TaNb3CO3 (R3m)

TaNb3CO3 was built from TaNb3CN3 (R3m; itself made from NbN by substitution) by replacing N by O.

How was it computed?
VASP relaxed the cell in PBE, with PBE PAW potentials (C, O, Nb_sv, Ta_pv), a 520 eV cutoff, Gaussian smearing of 0.1 eV. A copy was also relaxed with the machine-learned potential MACE-MPA-0.

Computing times, on virtual CPUs of a shared server
Method | k-points | One run
PBE (VASP) | 13×13×13 | 2.9 min on 12 CPUs
MACE-MPA-0 | n/a | under 1 s on 1 CPU
One run is the wall time to compute the 8-atom cell from scratch, at fixed geometry with those k-points, plus any analysis of its bands, orbitals and charges, which differs between methods.

A machine-learned potential finds that this structure, once disturbed, distorts and gains at least 32 meV per atom. The density of states is a broadened average over interpolated bands, and can be 20% or more from the value at the Fermi level itself. The formation energy's elemental references include diamond-cubic C.

Where are the atoms?
The crystal is trigonal (R3m). Its primitive cell in extended XYZ format, in Å:
8
Lattice="-1.5043 2.6055 0 1.5043 2.6055 0 1.5043 -0.8685 -11.6621" pbc="T T T"
C 0 1.737 -11.652
O 0 1.737 -2.788
O 1.504 0.868 -5.839
O 1.504 2.605 -8.933
Nb 0 3.474 -1.186
Nb 1.504 2.605 -4.281
Nb 0 1.737 -7.341
Ta 1.504 0.868 -10.46

What is known of its stability?
At 0 K, MACE-MPA-0 finds it unstable, with imaginary vibration in a supercell of 32 atoms (down to 109i cm⁻¹).

What does the calculation predict?
Property | Method and value
Formation energy (eV/atom) | PBE gives −1.261, MACE-MPA-0 gives −1.416
Volume per atom (Å³) | PBE gives 11.43, MACE-MPA-0 gives 11.19
Bulk modulus (GPa) | MACE-MPA-0 gives 265
Density of states at E_F (states/eV per atom) | PBE gives 0.44

It has no band gap in PBE, and the states at the Fermi level are mainly Nb d.